Relaxed structures: Sc3In2N5

One point defect at a time was put into Sc3In2N5: N vacancy (next to 4 In and 2 Sc); N vacancy (next to 1 In and 5 Sc). The perfect cell has 30 atoms. Its lattice was held, and the atoms relaxed.

A neutral N vacancy (next to 4 In and 2 Sc) in Sc3In2N5 (C2/m), 30-atom cell, relaxed in PBE (Quantum ESPRESSO):
{"group": "C2/m", "cell": {"a": 10.75, "b": 9.748, "c": 7.911, "beta": 118.94}, "sites": [["In", "4i", 0.099, 0.5, 0.8953], ["In", "8j", 0.0984, 0.1635, 0.8967], ["N", "4g", 0, 0.3329, 0], ["N", "4i", 0.1058, 0.5, 0.4088], ["N", "4i", 0.2018, 0, 0.7898], ["N", "8j", 0.1059, 0.1661, 0.408], ["N", "8j", 0.1995, 0.3336, 0.7908], ["Sc", "2c", 0, 0, 0.5], ["Sc", "4h", 0, 0.3315, 0.5], ["Sc", "4i", 0.2102, 0, 0.3187], ["Sc", "8j", 0.1997, 0.3322, 0.3011]]}

A neutral N vacancy (next to 1 In and 5 Sc) in Sc3In2N5 (C2/m), 30-atom cell, relaxed in PBE (Quantum ESPRESSO):
29
Lattice="-5.3749 -4.8741 -0.0314 5.3749 -4.8741 0.0314 -3.8686 0 6.9003" pbc="T T T"
In -1.462 -4.879 0.707
In -1.462 -1.619 0.707
In -1.332 -8.123 0.988
N -2.97 -6.489 1.433
N -2.99 -3.249 1.403
N 2.405 -4.884 1.465
Sc 1.038 -6.4 2.03
Sc -4.337 -4.973 1.999
Sc 0.975 -3.249 2.142
N -0.458 -4.886 2.811
N -0.458 -1.613 2.811
Sc -1.951 -3.249 3.419
Sc -2.015 -6.402 3.493
Sc -2.015 -0.097 3.493
N -3.431 -8.123 4.05
N -3.461 -4.855 4.035
N -3.461 -1.644 4.035
Sc -4.878 -6.508 4.803
Sc 0.497 -4.865 4.834
Sc -4.765 -3.249 4.925
N -0.919 -6.526 5.411
N -6.294 -4.847 5.38
N -0.922 -3.249 5.467
In -2.422 -8.123 6.159
In -2.353 -4.853 6.195
In -2.353 -1.646 6.195
N -3.856 -6.463 6.875
N -3.874 -3.249 6.879
N -3.856 -0.036 6.875
